Relaxed structures: SnO2

In SnO2, one Sn atom in 8 was replaced by Cr, Mn or Ag. All runs used one cell of 24 atoms, in which the atoms and the lattice relaxed.

Cr substituting for Sn in SnO2 (P42/mnm), 1 in 8, spin-polarized, relaxed in r2SCAN:
{"group": "Immm", "cell": {"a": 6.664, "b": 6.679, "c": 12.684}, "sites": [["Cr", "2a", 0, 0, 0], ["O", "4e", 0.2064, 0.5, 0.5], ["O", "4f", 0.1963, 0.5, 0], ["O", "8l", 0, 0.1886, 0.1169], ["O", "8l", 0, 0.1947, 0.3739], ["O", "8m", 0.1937, 0.5, 0.2494], ["Sn", "2c", 0, 0, 0.5], ["Sn", "4i", 0, 0, 0.246], ["Sn", "4j", 0, 0.5, 0.1235], ["Sn", "4j", 0, 0.5, 0.376]]}

Cr substituting for Sn in SnO2 (P42/mnm), 1 in 8, spin-polarized, relaxed in PBEsol:
{"group": "Immm", "cell": {"a": 6.674, "b": 6.687, "c": 12.717}, "sites": [["Cr", "2a", 0, 0, 0], ["O", "4e", 0.2074, 0.5, 0.5], ["O", "4f", 0.1961, 0.5, 0], ["O", "8l", 0, 0.1875, 0.1158], ["O", "8l", 0, 0.1943, 0.3737], ["O", "8m", 0.1933, 0.5, 0.2495], ["Sn", "2c", 0, 0, 0.5], ["Sn", "4i", 0, 0, 0.2457], ["Sn", "4j", 0, 0.5, 0.1234], ["Sn", "4j", 0, 0.5, 0.3763]]}
